HfTa2NbN4 (P-6m2)

This crystal was modelled from HfTa2NbN4 (P3m1; itself made from NbN by substitution) by rearranging the Hf and Ta atoms into a pattern of space group P-6m2.

PBEsol: plane-wave DFT (VASP), gave the structure
MACE-MPA-0: machine-learned potential, relaxed for itself

Computing times, on virtual CPUs of a shared server
Method | k-points | One run
PBEsol (VASP) | 12×12×2 | 3.6 min on 8 CPUs
r2SCAN (VASP) | 12×12×2 | 25 min on 8 CPUs
MACE-MPA-0 | n/a | 1.1 s on 1 CPU
One run is the wall time to compute the 16-atom cell from scratch, at fixed geometry with those k-points, plus any analysis of its bands, orbitals and charges, which differs between methods.

The density of states is a broadened average over interpolated bands, and can be 20% or more from the value at the Fermi level itself.

{"space_group": "P-6m2 (No. 187)", "abc_angstrom": [2.982, 2.982, 22.109], "angles": [90, 90, 120], "sites": [["N", "2g", 0, 0, 0.061], ["N", "2g", 0, 0, 0.4372], ["N", "2g", 0, 0, 0.313], ["N", "2g", 0, 0, 0.19], ["Nb", "1c", 0.3333, 0.6667, 0], ["Nb", "1d", 0.3333, 0.6667, 0.5], ["Hf", "2i", 0.6667, 0.3333, 0.125], ["Ta", "2i", 0.6667, 0.3333, 0.3755], ["Ta", "2h", 0.3333, 0.6667, 0.25]]}

At 0 K, MACE-MPA-0 finds no imaginary vibration in a supercell of 64 atoms. In PBEsol another ordering, of space group P-6m2, lies 9 meV/atom lower.

Method | Formation energy (eV/atom) | Volume per atom (Å³) | Bulk modulus (GPa) | Density of states within 0.4 eV of E_F (states/eV per atom)
PBEsol | −1.452 | 10.64 | n/a | 0.25
MACE-MPA-0 | −1.272 | 10.93 | 332 | n/a

It has no band gap in PBEsol, and the states at the Fermi level are mainly Ta d and Hf d.